Relaxed structures: Nb5N6

In Nb5N6, every N atom was replaced by C or P. Each began in the structure of Nb5N6, and the atoms and the lattice relaxed within its symmetry.

Nb5C6 (P63/mcm), relaxed in PBEsol (Quantum ESPRESSO):
{"group": "P6_3/mcm", "cell": {"a": 5.464, "c": 9.969}, "sites": [["C", "12k", 0, 0.3428, 0.6271], ["Nb", "4d", "1/3", "2/3", 0], ["Nb", "6g", 0, 0.321, 0.25]]}

Nb5P6 (P63/mcm), relaxed in PBEsol (Quantum ESPRESSO):
{"group": "P6_3/mcm", "cell": {"a": 6.008, "c": 11.539}, "sites": [["Nb", "4d", "1/3", "2/3", 0], ["Nb", "6g", 0, 0.3424, 0.25], ["P", "12k", 0, 0.3106, 0.6187]]}

Nb5C6 (P63/mcm), held on the lattice of Nb5N6, relaxed in PBEsol (Quantum ESPRESSO):
{"group": "P6_3/mcm", "cell": {"a": 5.179, "c": 10.31}, "sites": [["C", "12k", 0, 0.3341, 0.6249], ["Nb", "4d", "1/3", "2/3", 0], ["Nb", "6g", 0, 0.3267, 0.25]]}
